Relaxed structures: Fe3Al2Si3

In Fe3Al2Si3, one Si atom in 12 (6-fold site) was replaced by Ge, Sn or Sb. All runs used one cell of 32 atoms, in which the atoms and the lattice relaxed.

Ge substituting for Si (6-fold site) in Fe3Al2Si3 (P-1), 1 in 12, relaxed in r2SCAN:
32
Lattice="-3.3939 -6.1887 0.0336 2.4985 -1.9063 6.8115 -5.7548 6.1405 0.0238" pbc="T T T"
Fe -3.267 -4.334 0.419
Al -6.979 -2.142 0.411
Al -2.403 -2.116 0.374
Fe -4.452 1.834 0.414
Si -5.653 -0.104 0.807
Si -1.08 -0.086 0.766
Fe -7.997 -0.315 1.635
Fe -3.426 -0.295 1.611
Al -4.495 -2.741 1.89
Al -5.664 3.428 1.88
Si -2.097 -4.301 2.368
Si -3.313 1.859 2.39
Fe -1.057 0.971 2.805
Fe -5.599 0.973 2.861
Si -6.758 -1.17 3.238
Si -2.18 -1.157 3.207
Si 0.102 -0.776 3.622
Si -4.469 -0.799 3.66
Fe -5.658 -2.947 4.029
Fe -1.026 -2.916 4.003
Ge -3.359 -3.844 4.48
Si -4.527 2.356 4.471
Al -0.962 -5.382 4.996
Al -2.189 0.77 4.977
Fe 1.347 -1.628 5.23
Fe -3.218 -1.639 5.27
Si -5.569 -1.872 6.089
Si -0.987 -1.846 6.066
Fe -3.376 2.383 6.446
Fe -2.183 -3.779 6.481
Al -4.245 0.162 6.511
Al 0.335 0.18 6.497

Ge substituting for Si (6-fold site) in Fe3Al2Si3 (P-1), 1 in 12, relaxed in PBEsol:
32
Lattice="-3.3939 -6.1835 0.0329 2.4994 -1.9045 6.8058 -5.7539 6.1347 0.0227" pbc="T T T"
Fe -3.265 -4.334 0.416
Al -6.98 -2.141 0.407
Al -2.404 -2.115 0.371
Fe -4.449 1.828 0.41
Si -5.654 -0.102 0.816
Si -1.08 -0.083 0.776
Fe -7.998 -0.314 1.63
Fe -3.428 -0.294 1.607
Al -4.485 -2.733 1.897
Al -5.653 3.432 1.886
Si -2.09 -4.301 2.364
Si -3.305 1.854 2.384
Fe -1.057 0.977 2.806
Fe -5.598 0.979 2.861
Si -6.757 -1.19 3.219
Si -2.178 -1.177 3.188
Si 0.103 -0.754 3.634
Si -4.468 -0.778 3.67
Fe -5.656 -2.953 4.021
Fe -1.026 -2.922 3.996
Ge -3.366 -3.836 4.479
Si -4.534 2.356 4.47
Al -0.971 -5.384 4.982
Al -2.195 0.763 4.963
Fe 1.35 -1.628 5.227
Fe -3.215 -1.639 5.267
Si -0.985 -1.847 6.049
Si -5.565 -1.873 6.072
Fe -3.377 2.384 6.442
Fe -2.185 -3.772 6.477
Al -4.241 0.163 6.504
Al 0.338 0.182 6.49

Ge substituting for Si (6-fold site) in Fe3Al2Si3 (P-1), 1 in 12, relaxed in HSE06:
32
Lattice="-3.3779 -6.1708 0.043 2.4754 -1.9051 6.7694 -5.7056 6.1104 0.0177" pbc="T T T"
Fe -3.254 -4.319 0.422
Al -6.934 -2.146 0.417
Al -2.39 -2.116 0.382
Fe -4.421 1.826 0.411
Si -5.609 -0.111 0.803
Si -1.07 -0.086 0.759
Fe -7.94 -0.332 1.627
Fe -3.401 -0.305 1.602
Al -4.469 -2.735 1.884
Al -5.62 3.412 1.867
Si -2.098 -4.307 2.359
Si -3.297 1.83 2.374
Fe -5.565 0.956 2.833
Fe -1.056 0.959 2.778
Si -6.714 -1.221 3.2
Si -2.167 -1.2 3.168
Si 0.101 -0.736 3.622
Si -4.437 -0.765 3.661
Fe -5.618 -2.948 4.018
Fe -1.02 -2.909 3.993
Si -4.484 2.348 4.442
Ge -3.333 -3.829 4.454
Al -2.17 0.753 4.945
Al -0.962 -5.374 4.97
Fe -3.201 -1.64 5.242
Fe 1.331 -1.623 5.199
Si -0.988 -1.851 6.034
Si -5.538 -1.883 6.057
Fe -2.172 -3.78 6.446
Al 0.331 0.176 6.445
Fe -3.349 2.356 6.404
Al -4.215 0.15 6.464

Sn substituting for Si (6-fold site) in Fe3Al2Si3 (P-1), 1 in 12, relaxed in r2SCAN:
32
Lattice="-3.4262 -6.21 0.008 2.5312 -1.8892 6.8631 -5.7892 6.1504 0.027" pbc="T T T"
Fe -3.283 -4.352 0.401
Al -7.026 -2.157 0.412
Al -2.415 -2.124 0.388
Fe -4.482 1.84 0.415
Si -1.075 -0.099 0.748
Si -5.677 -0.111 0.811
Fe -8.05 -0.324 1.611
Fe -3.455 -0.303 1.62
Al -4.544 -2.759 1.894
Al -5.677 3.449 1.88
Si -2.036 -4.314 2.293
Si -3.35 1.856 2.4
Fe -1.122 0.931 2.763
Fe -5.627 0.978 2.87
Si -2.191 -1.152 3.221
Si -6.81 -1.13 3.251
Si 0.103 -0.774 3.624
Si -4.496 -0.814 3.67
Fe -5.759 -2.939 4.022
Fe -0.988 -2.899 4.011
Sn -3.401 -3.888 4.491
Si -4.551 2.387 4.497
Al -0.921 -5.386 5.045
Al -2.262 0.755 5
Fe -3.214 -1.571 5.325
Fe 1.364 -1.599 5.265
Si -5.604 -1.86 6.103
Si -0.972 -1.828 6.108
Fe -3.381 2.409 6.483
Fe -2.152 -3.766 6.577
Al -4.26 0.177 6.572
Al 0.367 0.187 6.6

Sn substituting for Si (6-fold site) in Fe3Al2Si3 (P-1), 1 in 12, relaxed in PBEsol:
32
Lattice="-3.4273 -6.2052 0.0084 2.5319 -1.8881 6.8552 -5.787 6.1434 0.0247" pbc="T T T"
Fe -3.281 -4.353 0.4
Al -7.026 -2.157 0.413
Al -2.416 -2.124 0.39
Fe -4.479 1.834 0.41
Si -5.68 -0.106 0.82
Si -1.076 -0.097 0.756
Fe -8.053 -0.325 1.606
Fe -3.458 -0.304 1.616
Al -4.538 -2.753 1.901
Al -5.667 3.452 1.885
Si -2.027 -4.314 2.289
Si -3.343 1.848 2.393
Fe -1.126 0.934 2.764
Fe -5.624 0.983 2.871
Si -6.809 -1.153 3.229
Si -2.189 -1.172 3.201
Si 0.102 -0.753 3.638
Si -4.495 -0.795 3.68
Fe -5.761 -2.95 4.014
Fe -0.989 -2.906 4.002
Sn -3.404 -3.879 4.485
Si -4.557 2.385 4.495
Al -0.932 -5.388 5.029
Al -2.26 0.749 4.983
Fe -3.209 -1.573 5.32
Fe 1.368 -1.599 5.261
Si -5.598 -1.865 6.085
Si -0.969 -1.832 6.089
Fe -3.38 2.408 6.476
Fe -2.155 -3.761 6.572
Al -4.257 0.181 6.552
Al 0.37 0.188 6.586

Sn substituting for Si (6-fold site) in Fe3Al2Si3 (P-1), 1 in 12, relaxed in HSE06:
32
Lattice="-3.4099 -6.1962 0.0216 2.5051 -1.8923 6.8189 -5.7376 6.1234 0.0196" pbc="T T T"
Fe -3.27 -4.341 0.406
Al -6.979 -2.167 0.427
Al -2.403 -2.126 0.4
Fe -4.45 1.832 0.415
Si -1.07 -0.098 0.742
Si -5.635 -0.116 0.805
Fe -7.992 -0.343 1.606
Fe -3.43 -0.313 1.612
Al -4.521 -2.755 1.888
Al -5.636 3.432 1.868
Si -2.041 -4.326 2.286
Si -3.333 1.826 2.385
Fe -1.113 0.919 2.741
Fe -5.596 0.955 2.843
Si -6.765 -1.187 3.212
Si -2.174 -1.193 3.177
Si 0.101 -0.737 3.627
Si -4.46 -0.776 3.672
Fe -5.715 -2.943 4.015
Fe -0.982 -2.894 4.002
Sn -3.376 -3.874 4.464
Si -4.506 2.377 4.468
Al -0.926 -5.385 5.019
Al -2.233 0.734 4.972
Fe 1.344 -1.6 5.235
Fe -3.196 -1.579 5.294
Si -5.575 -1.879 6.075
Si -0.974 -1.839 6.077
Fe -3.355 2.379 6.441
Fe -2.145 -3.773 6.539
Al -4.233 0.164 6.512
Al 0.358 0.182 6.535

Sb substituting for Si (6-fold site) in Fe3Al2Si3 (P-1), 1 in 12, spin-polarized, relaxed in r2SCAN (doubtful):
32
Lattice="-3.4155 -6.2339 0.0357 2.5174 -1.9239 6.876 -5.8028 6.1915 0.0241" pbc="T T T"
Fe -3.28 -4.375 0.432
Al -2.415 -2.131 0.413
Fe -4.487 1.853 0.423
Al -7.028 -2.172 0.469
Si -5.69 -0.107 0.802
Si -1.078 -0.097 0.755
Fe -8.067 -0.324 1.646
Fe -3.449 -0.295 1.613
Al -4.557 -2.764 1.906
Al -5.696 3.465 1.883
Si -2.016 -4.344 2.299
Si -3.364 1.86 2.411
Fe -1.103 0.949 2.797
Fe -5.646 0.976 2.879
Si -2.199 -1.145 3.248
Si -6.812 -1.14 3.281
Si 0.1 -0.807 3.624
Si -4.497 -0.788 3.669
Fe -0.987 -2.932 4.014
Fe -5.747 -2.958 4.06
Sb -3.39 -3.866 4.522
Si -4.568 2.389 4.516
Al -2.281 0.747 5.028
Al -0.913 -5.438 5.08
Fe -3.262 -1.555 5.339
Fe 1.358 -1.629 5.272
Si -0.997 -1.863 6.127
Si -5.621 -1.878 6.155
Fe -3.404 2.41 6.5
Fe -2.177 -3.828 6.6
Al 0.344 0.148 6.613
Al -4.286 0.179 6.6

Sb substituting for Si (6-fold site) in Fe3Al2Si3 (P-1), 1 in 12, spin-polarized, relaxed in PBEsol:
32
Lattice="-3.4195 -6.2191 0.025 2.5183 -1.9065 6.8527 -5.7892 6.1656 0.0266" pbc="T T T"
Fe -3.281 -4.361 0.42
Al -2.415 -2.127 0.396
Fe -4.478 1.841 0.418
Al -7.026 -2.167 0.452
Si -5.685 -0.101 0.822
Si -1.076 -0.097 0.766
Fe -8.058 -0.326 1.63
Fe -3.45 -0.306 1.607
Al -4.548 -2.748 1.9
Al -5.675 3.458 1.89
Si -2.006 -4.332 2.285
Si -3.35 1.849 2.402
Fe -1.109 0.946 2.794
Fe -5.627 0.983 2.879
Si -6.803 -1.16 3.246
Si -2.192 -1.165 3.212
Si 0.101 -0.777 3.632
Si -4.493 -0.779 3.679
Fe -5.748 -2.961 4.034
Fe -0.998 -2.921 4.001
Sb -3.396 -3.856 4.491
Si -4.566 2.385 4.501
Al -0.923 -5.423 5.04
Al -2.272 0.744 4.998
Fe -3.235 -1.574 5.325
Fe 1.357 -1.617 5.261
Si -5.61 -1.875 6.112
Si -0.987 -1.848 6.091
Fe -3.393 2.406 6.478
Fe -2.182 -3.793 6.564
Al -4.272 0.179 6.559
Al 0.35 0.165 6.587
